Relaxed structures: Mg2SSe

In Mg2SSe, one Se atom in 8 (site 1 of 2) was replaced by Cl or Br. All runs used one cell of 32 atoms, in which the atoms and the lattice relaxed.

Cl substituting for Se (site 1 of 2) in Mg2SSe (R3m), 1 in 8, relaxed in r2SCAN:
{"group": "R3m", "cell": {"a": 8.226, "c": 40.318}, "sites": [["Cl", "3a", 0, 0, 0.106], ["Mg", "3a", 0, 0, 0.0017], ["Mg", "3a", 0, 0, 0.1725], ["Mg", "3a", 0, 0, 0.4133], ["Mg", "3a", 0, 0, 0.5818], ["Mg", "9b", 0.0015, 0.5008, 0.1688], ["Mg", "9b", 0.006, 0.503, 0.4142], ["Mg", "9b", 0.1667, 0.3335, 0.9149], ["Mg", "9b", 0.1671, 0.3341, 0.3348], ["S", "3a", 0, 0, 0.353], ["S", "3a", 0, 0, 0.5206], ["S", "9b", 0.0012, 0.5006, 0.5201], ["S", "9b", 0.1671, 0.3342, 0.6873], ["Se", "3a", 0, 0, 0.9378], ["Se", "9b", 0.0002, 0.5001, 0.9376], ["Se", "9b", 0.002, 0.501, 0.1044]]}

Cl substituting for Se (site 1 of 2) in Mg2SSe (R3m), 1 in 8, relaxed in PBEsol:
{"group": "R3m", "cell": {"a": 8.218, "c": 40.227}, "sites": [["Cl", "3a", 0, 0, 0.894], ["Mg", "3a", 0, 0, 0.4182], ["Mg", "3a", 0, 0, 0.5868], ["Mg", "3a", 0, 0, 0.8278], ["Mg", "3a", 0, 0, 0.9981], ["Mg", "9b", 0.0008, 0.5004, 0.9983], ["Mg", "9b", 0.1667, 0.3334, 0.7519], ["Mg", "9b", 0.1675, 0.3351, 0.1644], ["Mg", "9b", 0.1693, 0.3387, 0.9192], ["S", "3a", 0, 0, 0.4794], ["S", "3a", 0, 0, 0.6472], ["S", "9b", 0.001, 0.5005, 0.6461], ["S", "9b", 0.1673, 0.3345, 0.8133], ["Se", "3a", 0, 0, 0.0622], ["Se", "9b", 0.1668, 0.3337, 0.3957], ["Se", "9b", 0.1678, 0.3356, 0.2289]]}

Br substituting for Se (site 1 of 2) in Mg2SSe (R3m), 1 in 8, relaxed in r2SCAN:
{"group": "R3m", "cell": {"a": 8.239, "c": 40.437}, "sites": [["Br", "3a", 0, 0, 0.8946], ["Mg", "3a", 0, 0, 0.4183], ["Mg", "3a", 0, 0, 0.5868], ["Mg", "3a", 0, 0, 0.8246], ["Mg", "3a", 0, 0, 0.9987], ["Mg", "9b", 0.1669, 0.3338, 0.3324], ["Mg", "9b", 0.1671, 0.3341, 0.7516], ["Mg", "9b", 0.1676, 0.3351, 0.1639], ["Mg", "9b", 0.1763, 0.3525, 0.9202], ["S", "3a", 0, 0, 0.4793], ["S", "3a", 0, 0, 0.647], ["S", "9b", 0.0003, 0.5001, 0.6465], ["S", "9b", 0.1679, 0.3357, 0.8128], ["Se", "3a", 0, 0, 0.0621], ["Se", "9b", 0.1667, 0.3335, 0.3959], ["Se", "9b", 0.1683, 0.3366, 0.2286]]}

Br substituting for Se (site 1 of 2) in Mg2SSe (R3m), 1 in 8, relaxed in PBEsol:
{"group": "R3m", "cell": {"a": 8.236, "c": 40.353}, "sites": [["Br", "3a", 0, 0, 0.106], ["Mg", "3a", 0, 0, 0.0015], ["Mg", "3a", 0, 0, 0.1765], ["Mg", "3a", 0, 0, 0.4127], ["Mg", "3a", 0, 0, 0.5817], ["Mg", "9b", 0.0013, 0.5007, 0.1692], ["Mg", "9b", 0.0179, 0.509, 0.4132], ["Mg", "9b", 0.1668, 0.3335, 0.915], ["Mg", "9b", 0.167, 0.3341, 0.3346], ["S", "3a", 0, 0, 0.3525], ["S", "3a", 0, 0, 0.5205], ["S", "9b", 0.0038, 0.5019, 0.5204], ["S", "9b", 0.167, 0.3339, 0.6868], ["Se", "3a", 0, 0, 0.9378], ["Se", "9b", 0.0042, 0.5021, 0.1046], ["Se", "9b", 0.1668, 0.3336, 0.2708]]}
